Orthorhombic TiCuZnSn from first principles

TiCuZnSn was derived from TiAuZnGa (Pmmm) by replacing Ga by Al, then replacing Au by Cu, then replacing Al by Sn.

Method
r2SCAN: meta-GGA DFT (our DFT code), gave the structure
HSE06: hybrid DFT (our DFT code), relaxed for itself
PBEsol: plane-wave DFT (our DFT code), relaxed for itself
PET-OMAD-S: machine-learned potential, relaxed for itself

Computing times, on virtual CPUs of a shared Intel Xeon server
Method | k-points | One run
r2SCAN (our DFT code) | 9×9×9 | 49 s on 1 CPU
r2SCAN (GPAW) | 9×9×9 | not given
PBEsol (our DFT code) | 9×9×9 | 36 s on 1 CPU
MS-B86bl (VASP) | 9×9×9 | not given
rSCAN (GPAW) | 9×9×9 | not given
HSE06 (our DFT code) | 7×7×7 | 56 s on 2 CPUs
PET-OMAD-S | n/a | under 1 s on 1 CPU
One run is the wall time to compute the 4-atom cell from scratch, at fixed geometry with those k-points, plus any analysis of its bands, orbitals and charges, which differs between methods.

The Fermi velocity is from interpolated bands, which at times puts it 10 to 20% too low. HSE06 tends to make a metal's bands too wide and its moments too large, so a GGA is often nearer to measurement. The density of states is a broadened average over interpolated bands, and can be 20% or more from the value at the Fermi level itself.

Structure
The crystal is orthorhombic (Pmmm). Its primitive cell in JSON:
{"lattice_angstrom": [[3.9031, 0.0, 0.0], [0.0, 4.0094, 0.0], [0.0, 0.0, 4.0609]], "species": ["Ti", "Zn", "Sn", "Cu"], "fractional": [[0.0, 0.0, 0.0], [0.5, 0.0, 0.5], [0.5, 0.5, 0.0], [0.0, 0.5, 0.5]]}

Properties
Property | r2SCAN | HSE06 | PBEsol | PET-OMAD-S
Formation energy (eV/atom) | −0.198 | −0.210 | −0.238 | −0.236
Volume per atom (Å³) | 15.89 | 16.12 | 15.57 | 15.53
Bulk modulus (GPa) | n/a | 111 | 120 | 110
Density of states at E_F (states/eV per atom) | 0.41 | 0.31 | 0.42 | n/a
Shear modulus (GPa) | n/a | 64 | 67 | 58
Debye temperature from elasticity (K) | n/a | 380 | 386 | 359
Highest phonon at Γ (cm⁻¹) | 286 | 284 | 286 | 278
Mean Fermi velocity (10⁵ m/s) | 5.0 | 6.2 | 4.8 | n/a

It has no band gap in r2SCAN, and the states at the Fermi level are mainly Ti d. It has none in HSE06 either.

Stability
At 0 K, r2SCAN finds no imaginary vibration at the zone centre.